Bi4NO4I (C2/m)

Bi4NO4I was derived from Bi4PO4I (C2/m; itself made from Bi2O2Se by substitution) by replacing P by N.

How was it computed?
Structure relaxed by PBEsol in the program VASP. Also run on that structure: the hybrid HSE06@PBE (GPAW). Relaxed separately: the machine-learned potential MACE-MPA-0.

Computing times, on virtual CPUs of a shared server
Method | k-points | One run
PBEsol (VASP) | 9×9×4 | not given
HSE06@PBE (GPAW) | 5×5×2 | 9.8 min on 8 CPUs
MACE-MPA-0 | n/a | under 1 s on 1 CPU
One run is the wall time to compute the 10-atom cell from scratch, at fixed geometry with those k-points, plus any analysis of its bands, orbitals and charges, which differs between methods.

A machine-learned potential finds that this structure, once disturbed, distorts and gains at least 59 meV per atom. Spin-orbit coupling is left out of the properties listed below, though the crystal holds Bi and I. The formation energy's elemental references include the I2 molecule.

What does the calculation predict?
Property | Method and value
Band gap (eV) | PBEsol gives 0.32, HSE06@PBE gives 1.05
Formation energy (eV/atom) | PBEsol gives −0.736, MACE-MPA-0 gives −0.769
Volume per atom (Å³) | PBEsol gives 18.47, MACE-MPA-0 gives 20.07
Harmonic-mean electron mass (m_e) | PBEsol gives 0.215
Harmonic-mean hole mass (m_e) | PBEsol gives 1.01

In PBEsol the gap is direct; the valence edge is mainly N p and O p; the conduction edge is mainly Bi p.

What is known of its stability?
At 0 K, MACE-MPA-0 finds it unstable, with imaginary vibration at the zone centre (down to 160i cm⁻¹).

Where are the atoms?
data_Bi4NO4I
_symmetry_space_group_name_H-M 'C2/m'
_symmetry_Int_Tables_number 12
_cell_length_a 12.073
_cell_length_b 3.634
_cell_length_c 8.601
_cell_angle_alpha 90
_cell_angle_beta 101.73
_cell_angle_gamma 90
loop_
_atom_site_label
_atom_site_fract_x
_atom_site_fract_y
_atom_site_fract_z
O1 0.7497 0 0.1201
O2 0.2707 0 0.3916
N1 0 0 0
I1 0 0 0.5
Bi1 0.385 0 0.0938
Bi2 0.3311 0 0.6639